Relaxed structures: Bi2ScAlO6

In Bi2ScAlO6, a fraction x of the Bi atoms was replaced by La. Every composition used one cell of 10 atoms with 2 of these sites, and the atoms and the lattice relaxed.

LaBiScAlO6 (R3), relaxed in PBEsol (Quantum ESPRESSO):
{"group": "R3", "cell": {"a": 5.522, "c": 13.634}, "sites": [["Al", "3a", 0, 0, 0.2861], ["Bi", "3a", 0, 0, 0.0089], ["La", "3a", 0, 0, 0.5252], ["O", "9b", 0.0194, 0.442, 0.0359], ["O", "9b", 0.1014, 0.7676, 0.8796], ["Sc", "3a", 0, 0, 0.7794]]}
